Trigonal NdGaO3 from first principles

NdGaO3 was derived from NdAlO3 (R-3c) by replacing Al by Ga.

Structure relaxed by PBEsol in the program VASP. Also run on that structure: all-electron PBE (FLEUR). Relaxed separately: the machine-learned potential MACE-MPA-0.

Computing times, on virtual CPUs of a shared server
Method | k-points | One run
PBEsol (VASP) | 7×7×7 | not given
PBE (FLEUR) | 7×7×7 | 15 min on 6 CPUs
r2SCAN+rVV10 (VASP) | 7×7×7 | not given
MACE-MPA-0 | n/a | under 1 s on 1 CPU
One run is the wall time to compute the 10-atom cell from scratch, at fixed geometry with those k-points, plus any analysis of its bands, orbitals and charges, which differs between methods.

PBEsol: Without U the 4f levels lie too near the Fermi level. PBE: The open 4f shell is treated as ordinary bands, which puts it at or too near the Fermi level, so gaps aren't realistic. The spins were started parallel, and another order may lie lower.

Band gap (eV): PBEsol gives 0.39, PBE gives 0.00
Formation energy (eV/atom): PBEsol gives −2.712, MACE-MPA-0 gives −2.778
Spin moment per atom (μB): PBEsol gives 0.60, PBE gives 0.60
Volume per atom (Å³): PBEsol gives 11.34, MACE-MPA-0 gives 11.84

In PBEsol the valence edge is mainly Nd f; the conduction edge is mainly Nd f.

At 0 K, MACE-MPA-0 finds it unstable, with imaginary vibration at the zone centre (down to 40i cm⁻¹).

data_NdGaO3
_symmetry_space_group_name_H-M 'R-3c'
_symmetry_Int_Tables_number 167
_cell_length_a 5.483
_cell_length_b 5.483
_cell_length_c 13.07
_cell_angle_alpha 90
_cell_angle_beta 90
_cell_angle_gamma 120
loop_
_atom_site_label
_atom_site_fract_x
_atom_site_fract_y
_atom_site_fract_z
O1 0 0.4229 0.25
Ga1 0 0 0
Nd1 0 0 0.25

Nd has 3 O at 2.32 Å; Ga has 6 O at 1.97 Å.